Relaxed structures: ZnSb2

In ZnSb2, a fraction x of the Zn atoms was replaced by Cd. Every composition used one cell of 12 atoms with 4 of these sites, and the atoms and the lattice relaxed.

ZnSb2 (Pna21), relaxed in GAM (VASP):
{"group": "Pna2_1", "cell": {"a": 10.937, "b": 6.136, "c": 6.13}, "sites": [["Sb", "4a", 0.0022, 0.2371, 0.8335], ["Sb", "4a", 0.1491, 0.5838, 0.6749], ["Zn", "4a", 0.1438, 0.9007, 0.9996]]}

Zn3CdSb8 (P1), relaxed in PBEsol (our DFT code):
12
Lattice="10.6562 0.03 0.0295 0.0169 5.9643 0.0114 0.0168 0.0115 5.9639" pbc="T T T"
Zn 6.875 3.609 0.032
Sb 3.814 0.596 1.124
Sb 8.996 2.474 1.083
Sb 5.361 4.4 2.036
Sb 10.57 4.581 2.047
Zn 9.076 0.616 2.981
Zn 3.849 2.438 3.003
Sb 1.615 3.417 3.962
Sb 6.987 5.482 4.105
Sb 10.609 1.423 4.946
Sb 5.401 1.671 4.985
Cd 1.642 5.357 5.947

Zn3CdSb8 (P1), relaxed in r2SCAN (our DFT code):
12
Lattice="10.7263 0.0309 0.0326 0.0174 6.0124 0.0112 0.0185 0.0113 6.0131" pbc="T T T"
Zn 6.913 3.635 0.037
Sb 3.845 0.597 1.133
Sb 9.061 2.499 1.093
Sb 5.399 4.451 2.058
Sb 10.64 4.605 2.068
Zn 9.146 0.616 3.013
Zn 3.887 2.459 3.028
Sb 1.621 3.438 3.984
Sb 7.028 5.532 4.139
Sb 10.678 1.453 4.991
Sb 5.436 1.673 5.032
Cd 1.646 5.402 5.99

ZnCdSb4 (Pc), relaxed in PBEsol (our DFT code):
{"group": "Pc", "cell": {"a": 6.026, "b": 6.031, "c": 10.792, "beta": 90.64}, "sites": [["Cd", "2a", 0.501, 0.3589, 0.6497], ["Sb", "2a", 0.1559, 0.4929, 0.4929], ["Sb", "2a", 0.3172, 0.1507, 0.8542], ["Sb", "2a", 0.6748, 0.0239, 0.498], ["Sb", "2a", 0.8332, 0.3184, 0.1496], ["Zn", "2a", 0.0019, 0.1553, 0.3556]]}

ZnCdSb4 (Pc), relaxed in r2SCAN (our DFT code):
{"group": "Pc", "cell": {"a": 6.08, "b": 6.083, "c": 10.868, "beta": 90.71}, "sites": [["Cd", "2a", 0.5018, 0.3589, 0.6492], ["Sb", "2a", 0.1552, 0.4953, 0.493], ["Sb", "2a", 0.3171, 0.1514, 0.8548], ["Sb", "2a", 0.6741, 0.0218, 0.4976], ["Sb", "2a", 0.8346, 0.3167, 0.1489], ["Zn", "2a", 0.0013, 0.1555, 0.3565]]}

ZnCdSb4 (Pc), relaxed in GAM (VASP):
{"group": "Pc", "cell": {"a": 6.258, "b": 6.286, "c": 11.234, "beta": 90.75}, "sites": [["Cd", "2a", 0.5004, 0.3607, 0.6485], ["Sb", "2a", 0.154, 0.4996, 0.9925], ["Sb", "2a", 0.3216, 0.1569, 0.8583], ["Sb", "2a", 0.6717, 0.016, 0.4995], ["Sb", "2a", 0.8381, 0.3144, 0.1452], ["Zn", "2a", 0.9982, 0.1498, 0.3561]]}

ZnCdSb4 (Pc), relaxed in LDA (CP2K):
{"group": "Pc", "cell": {"a": 5.98, "b": 5.99, "c": 10.701, "beta": 90.64}, "sites": [["Cd", "2a", 0.5011, 0.3576, 0.6492], ["Sb", "2a", 0.1559, 0.4934, 0.4928], ["Sb", "2a", 0.3165, 0.1495, 0.8536], ["Sb", "2a", 0.6755, 0.0235, 0.4978], ["Sb", "2a", 0.8327, 0.319, 0.1505], ["Zn", "2a", 0.0023, 0.1567, 0.3561]]}

ZnCd3Sb8 (P1), relaxed in PBEsol (our DFT code):
12
Lattice="10.9596 0.03 -0.0304 0.0169 6.0957 0.008 -0.0173 0.0081 6.0786" pbc="T T T"
Zn 7.064 3.674 -0.002
Sb 3.961 0.482 1.046
Sb 9.284 2.65 0.975
Sb 5.539 4.471 2.012
Sb 10.899 4.699 1.982
Cd 9.273 0.69 2.988
Cd 3.888 2.422 3.052
Sb 1.549 3.555 4.048
Sb 7.086 5.536 4.163
Sb 10.938 1.532 5.06
Sb 5.592 1.625 5.127
Cd 1.641 5.498 6.05

ZnCd3Sb8 (P1), relaxed in r2SCAN (our DFT code):
12
Lattice="11.0407 0.0313 -0.0344 0.0176 6.1525 0.0075 -0.0195 0.0077 6.1353" pbc="T T T"
Zn 7.109 3.708 0.001
Sb 3.998 0.477 1.048
Sb 9.36 2.685 0.974
Sb 5.584 4.529 2.034
Sb 10.979 4.729 2.001
Cd 9.347 0.698 3.012
Cd 3.927 2.442 3.075
Sb 1.552 3.579 4.077
Sb 7.13 5.594 4.201
Sb 11.016 1.567 5.107
Sb 5.632 1.626 5.18
Cd 1.64 5.547 6.103

CdSb2 (Pna21), relaxed in HSE06 (our DFT code):
{"group": "Pna2_1", "cell": {"a": 11.221, "b": 6.221, "c": 6.189}, "sites": [["Cd", "4a", 0.1481, 0.8964, 0.9995], ["Sb", "4a", 0.0029, 0.2435, 0.8391], ["Sb", "4a", 0.1401, 0.5771, 0.6694]]}

CdSb2 (Pna21), relaxed in GAM (VASP):
{"group": "Pna2_1", "cell": {"a": 11.551, "b": 6.434, "c": 6.372}, "sites": [["Cd", "4a", 0.1477, 0.8918, 0.0014], ["Sb", "4a", 0.0047, 0.248, 0.8405], ["Sb", "4a", 0.1383, 0.5745, 0.6661]]}

CdSb2 (Pna21), relaxed in LDA (CP2K):
{"group": "Pna2_1", "cell": {"a": 11.017, "b": 6.126, "c": 6.088}, "sites": [["Cd", "4a", 0.1479, 0.8966, 0.9992], ["Sb", "4a", 0.0034, 0.2403, 0.8378], ["Sb", "4a", 0.143, 0.5798, 0.671]]}
